Relaxed structures: Te

One point defect at a time was put into strained Te: Te vacancy; O interstitial. The perfect cell has 27 atoms. Its lattice was held, and the atoms relaxed.

Te (P3221), under +1% of biaxial strain in the (0001) plane, relaxed in PBE+D3(BJ) (VASP):
{"group": "P3_221", "cell": {"a": 4.353, "c": 5.93}, "sites": [["Te", "3a", 0, 0.2724, "1/3"]]}

A neutral Te vacancy in Te (P3221), under +1% of biaxial strain in the (0001) plane, 27-atom cell, spin-polarized, relaxed in PBE+D3(BJ) (VASP):
{"group": "C2", "cell": {"a": 14.054, "b": 13.059, "c": 9.592, "beta": 95.74}, "sites": [["Te", "2a", 0, 0.4458, 0], ["Te", "2a", 0, 0.8018, 0], ["Te", "4c", 0.0093, 0.1025, 0.3582], ["Te", "4c", 0.0119, 0.7696, 0.3531], ["Te", "4c", 0.0144, 0.4396, 0.354], ["Te", "4c", 0.1288, 0.2538, 0.9771], ["Te", "4c", 0.1526, 0.942, 0.979], ["Te", "4c", 0.1542, 0.6006, 0.9772], ["Te", "4c", 0.1672, 0.9636, 0.3327], ["Te", "4c", 0.1672, 0.298, 0.3332], ["Te", "4c", 0.1678, 0.632, 0.3271], ["Te", "4c", 0.1749, 0.2736, 0.7033], ["Te", "4c", 0.1766, 0.6019, 0.6906], ["Te", "4c", 0.1769, 0.9352, 0.6921]]}

A neutral O interstitial in Te (P3221), under +1% of biaxial strain in the (0001) plane, 27-atom cell, relaxed in PBE+D3(BJ) (VASP):
28
Lattice="-6.5294 3.7698 5.93 -6.5294 -3.7698 -5.93 0 -7.5395 5.93" pbc="T T T"
Te -5.862 -4.822 -3.945
Te -7.682 -3.786 -1.992
Te -8.116 -6.543 -0.072
Te -10.239 -2.833 -0.006
Te -5.922 -2.766 -0.008
Te -8.158 -8.634 1.819
Te -5.936 -4.856 1.947
Te -3.667 -8.601 1.983
Te -10.298 -4.906 1.964
Te -1.553 -4.83 1.972
Te -3.699 -1.109 1.966
Te -8.007 -1.01 2.124
Te -10.115 -7.828 3.714
Te -12.036 -3.825 3.95
Te -7.718 -3.834 3.907
Te -3.374 -3.811 3.894
Te -5.501 -0.073 3.95
Te -5.486 -7.604 3.952
Te -9.843 -0.002 4.013
O -8.527 -7.91 4.967
Te -5.958 -2.617 5.781
Te -3.701 -6.57 5.917
Te -12.391 -6.549 5.948
Te -10.25 -2.792 5.921
Te -8.049 1.024 5.977
Te -7.747 -6.453 6.155
Te -6.013 -4.66 7.885
Te -7.799 -3.69 10
